Relaxed structures: ZnV2O4

In ZnV2O4, one V atom in 8 was replaced by Cu or Pt. All runs used one cell of 28 atoms, in which the atoms and the lattice relaxed.

ZnV2O4 (Fd-3m), spin-polarized, not the ground state, relaxed in PBEsol:
{"group": "Fd-3m", "origin": 2, "cell": {"a": 8.323}, "sites": [["O", "32e", 0.0097, 0.0097, 0.2403], ["V", "16c", 0, 0, 0], ["Zn", "8b", 0.125, 0.125, 0.625]]}

Cu substituting for V in ZnV2O4 (Fd-3m), 1 in 8, spin-polarized, not the ground state, relaxed in PBEsol:
{"group": "P2/m", "cell": {"a": 5.876, "b": 5.856, "c": 8.386, "beta": 91.14}, "sites": [["Cu", "1d", 0.5, 0, 0], ["O", "2m", 0.0107, 0, 0.2398], ["O", "2m", 0.4554, 0, 0.2649], ["O", "2n", 0.0094, 0.5, 0.2626], ["O", "2n", 0.4798, 0.5, 0.2608], ["O", "4o", 0.24, 0.2362, 0.0193], ["O", "4o", 0.2466, 0.2723, 0.4905], ["V", "1a", 0, 0, 0], ["V", "1f", 0, 0.5, 0.5], ["V", "1h", 0.5, 0.5, 0.5], ["V", "4o", 0.2442, 0.2527, 0.2494], ["Zn", "2m", 0.2561, 0, 0.6247], ["Zn", "2n", 0.2577, 0.5, 0.8808]]}

Pt substituting for V in ZnV2O4 (Fd-3m), 1 in 8, spin-polarized, not the ground state, relaxed in PBEsol:
28
Lattice="4.2658 0.0786 4.2652 4.1528 0.0001 -4.1522 0.0788 8.2953 0.0786" pbc="T T T"
O 3.067 5.216 -2.964
Zn 2.156 2.089 -1.997
O 1.188 5.216 -1.085
O 3.087 7.204 -1.065
O 5.371 1.207 -0.956
V 3.192 5.204 -0.961
O 3.297 3.205 -0.856
V 5.313 3.188 -0.867
O 5.196 5.193 -0.836
Zn 0.061 4.113 0.061
Zn 4.228 8.32 0.075
O 7.373 0.985 1.046
O 3.317 5.193 1.043
O 0.976 7.313 0.976
Pt 1.076 1.057 1.076
O 5.28 3.273 1.127
O 3.199 1.207 1.219
V 3.286 3.188 1.16
V 5.325 5.244 1.172
O 5.37 7.215 1.216
V 7.363 7.3 1.184
O 1.256 3.095 1.255
Zn 2.17 6.296 2.17
O 5.2 0.985 3.221
V 3.209 1.096 3.209
O 3.169 3.115 3.169
V 5.337 7.299 3.21
O 3.328 7.372 3.327
